ZrTi3Li4 (I4mm)

ZrTi3Li4 was modelled from ZrAg (P4/nmm) by replacing Ag by Li, then replacing 75% of the Zr by Ti in an ordered pattern.

PBEsol: plane-wave DFT (VASP), gave the structure
PET-OMat-S: machine-learned potential, relaxed for itself

Computing times, on virtual CPUs of a shared server
Method | k-points | One run
PBEsol (VASP) | 9×9×9 | 3.8 min on 1 CPU
PET-OMat-S | n/a | under 1 s on 1 CPU
One run is the wall time to compute the 8-atom cell from scratch, at fixed geometry with those k-points, plus any analysis of its bands, orbitals and charges, which differs between methods.

The density of states is a broadened average over interpolated bands, and can be 20% or more from the value at the Fermi level itself.

Property | PBEsol | PET-OMat-S
Formation energy (eV/atom) | 0.120 | 0.105
Volume per atom (Å³) | 18.83 | 19.40
Bulk modulus (GPa) | n/a | 30
Density of states within 0.4 eV of E_F (states/eV per atom) | 0.80 | n/a
Shear modulus (GPa) | n/a | 17
Debye temperature from elasticity (K) | n/a | 300

It has no band gap in PBEsol.

At 0 K, local-orbital PW91 in the program SIESTA finds no imaginary vibration at the zone centre. In PBEsol it is unstable against its elements.

The crystal is tetragonal (I4mm). Its primitive cell in extended XYZ format, in Å:
8
Lattice="-2.8705 2.8705 0 -2.8705 -2.8705 0 2.8705 0 9.1405" pbc="T T T"
Ti -4.306 0 1.001
Ti -1.435 0 1.001
Ti 0 1.435 8.288
Zr 0 -1.435 8.131
Li 1.435 0 5.7
Li -1.435 0 5.7
Li -2.87 -1.435 3.364
Li -2.87 1.435 3.377